Crystal record: CaRhSi (P4/nmm)

The starting structure is a calculated one from the Open Quantum Materials Database.

We optimised the atoms and lattice with plane-wave PBEsol in our DFT code, keeping the symmetry. For comparison we relaxed it with the hybrid HSE06 (our DFT code), the machine-learned potential SevenNet-0 and r2SCAN (our DFT code).

Computing times, on virtual CPUs of a shared AMD EPYC server
Method | k-points | One run
PBEsol (our DFT code) | 10×10×6 | 32 s on 1 CPU
r2SCAN (our DFT code) | 10×10×6 | 32 s on 1 CPU
r2SCAN+SOC (VASP) | 10×10×6 | not given
HSE06 (our DFT code) | 8×8×5 | 50 s on 4 CPUs
SevenNet-0 | n/a | under 1 s on 1 CPU
PBEsol+DMFT (w2dynamics) | 8×8×6 | not given
One run is the wall time to compute the 6-atom cell from scratch, at fixed geometry with those k-points, plus any analysis of its bands, orbitals and charges, which differs between methods. DMFT's k-points and times are for primitive cells, which can have fewer atoms, and one run covers its bands and all the iterations of its loop.

HSE06 tends to make a metal's bands too wide and its moments too large, so a GGA is often nearer to measurement. The density of states is a broadened average over interpolated bands, and can be 20% or more from the value at the Fermi level itself.

{"space_group": "P4/nmm (No. 129, origin choice 1)", "abc_angstrom": [4.075, 4.075, 6.911], "angles": [90, 90, 90], "sites": [["Si", "2c", 0, 0.5, 0.1849], ["Ca", "2c", 0.5, 0, 0.3325], ["Rh", "2a", 0, 0, 0]]}

Formation energy (eV/atom): PBEsol gives −0.869, HSE06 gives −0.946, SevenNet-0 gives −0.896, r2SCAN gives −0.894
Volume per atom (Å³): PBEsol gives 19.13, HSE06 gives 19.56, SevenNet-0 gives 20.17, r2SCAN gives 19.53
Bulk modulus (GPa): PBEsol gives 77, HSE06 gives 68, SevenNet-0 gives 62, r2SCAN gives 77
Density of states at E_F (states/eV per atom): PBEsol gives 0.48, HSE06 gives 0.40, r2SCAN gives 0.45
Shear modulus (GPa): PBEsol gives 52, HSE06 gives 51, SevenNet-0 gives 31, r2SCAN gives 53
Debye temperature from elasticity (K): PBEsol gives 399, HSE06 gives 395, SevenNet-0 gives 314, r2SCAN gives 403
Highest phonon at Γ (cm⁻¹): PBEsol gives 355, HSE06 gives 356, SevenNet-0 gives 318, r2SCAN gives 354

It has no band gap in PBEsol. It has none in HSE06 either. Dynamical mean-field theory (PBEsol+DMFT in w2dynamics; U = 4.5 eV and J = 0.67 eV on Rh d) describes the paramagnet at 600 K. Such results depend on U and J. The paramagnet is a Fermi liquid. It has a mass enhancement of 1.0 and no large unscreened d moment.

At 0 K, PBEsol finds no imaginary vibration at the zone centre.